Ba4Co2Sb2O9 (Fmmm)

The starting structure is that of Ba4Sc2Cu2O9 (Fmmm), with Cu replaced by Co, and Sc replaced by Sb.

VASP relaxed the atoms and the lattice in PBE+U, with PBE PAW potentials (O, Co, Sb, Ba_sv_GW), a 520 eV cutoff, Gaussian smearing of 0.05 eV, U = 3.32 eV on Co d and 4×4×4 k-points along the computed cell's own vectors. r2SCAN was run once at that geometry, with no U, from the same starting spins. The spins are collinear and spin–orbit coupling is left out, so no moment has an orbital part. An atom's moment is the part within a sphere round it, so the atoms' moments needn't add up to the cell's. In a test, such moments on V to Ni lay typically 0.2 to 0.4 μB from measured ordered moments. In a test, a search of spin orders like the one below ended with antiparallel spins for three in four known antiferromagnets, and with parallel ones for seven in eight ferromagnets.

Computing times, on virtual CPUs of a shared server
Method | k-points | Work | Runs | Total CPU time
PBE+U (VASP) | 4×4×4 | 1 cell of 17 atoms, relaxed | 9 | 4.6 h
r2SCAN (VASP) | 4×4×4 | 1 cell of 17 atoms, fixed geometry | 1 | 92 min
A total includes any relaxation, mostly from another method's geometry, and further runs for band edges, spin states, other properties or references, whose cells and meshes can differ.

A machine-learned potential finds that the relaxed structure, once disturbed, distorts and gains about 42 meV per atom or more. In a metal, r2SCAN tends to overstate moments. The PBE+U formation energy is against the pure elements, each relaxed by the same method but with no U on Co. It includes the fitted corrections of Wang et al. (2021) that the Materials Project uses: −0.687 eV for each O and −1.638 eV for each Co. In a test on known compounds, such values lay typically 0.05 eV per atom from measured enthalpies, and over 0.18 in one case of ten. It doesn't show whether the crystal is stable against other compounds.

The crystal is orthorhombic (Fmmm). Its 17-atom cell in extended XYZ format, in Å:
17
Lattice="0 4.3681 7.9997 4.2656 0 7.9997 4.2656 4.3681 0" pbc="T T T"
O 4.266 6.984 9.758
O 4.266 1.752 9.758
O 4.266 6.984 6.241
O 4.266 1.752 6.241
O 4.266 4.368 11.694
O 4.266 4.368 4.306
O 2.133 2.184 4
O 6.398 6.552 12
O 4.266 4.368 8
Co 4.266 6.374 8
Co 4.266 2.362 8
Sb 0 2.184 4
Sb 4.266 2.184 4
Ba 2.134 4.368 9.994
Ba 6.397 4.368 9.994
Ba 2.134 4.368 6.006
Ba 6.397 4.368 6.006

Spin moments in μB, in the same order of atoms:
PBE+U: 0.08 0.08 0.08 0.08 0.00 0.00 0.00 0.00 0.11 2.26 2.26 0.00 0.00 0.00 0.00 0.00 0.00
r2SCAN: 0.10 0.10 0.10 0.10 0.00 0.00 −0.01 −0.01 0.14 2.22 2.22 0.00 0.00 0.00 0.00 0.00 0.00

Net spin moment of the 17-atom cell: PBE+U gives 4.92 μB, r2SCAN gives 4.90 μB
Formation energy: PBE+U gives −2.155 eV/atom
Volume: PBE+U gives 17.54 Å³ per atom

In PBE+U the state given has parallel spins, and no gap or one of under 0.1 eV. Its spins started with sizes of 4 μB on Co. The crystal was first relaxed from a start with parallel spins, and one other pattern of signs was then tried at that geometry. The first state is the one given. The other had antiparallel spins that cancel, and lay 22 meV per atom of Co above it. An order that wasn't tried may lie lower. The relaxation kept the symmetry of the atoms and their starting spins. Any distortions of under 0.02 Å were then averaged out.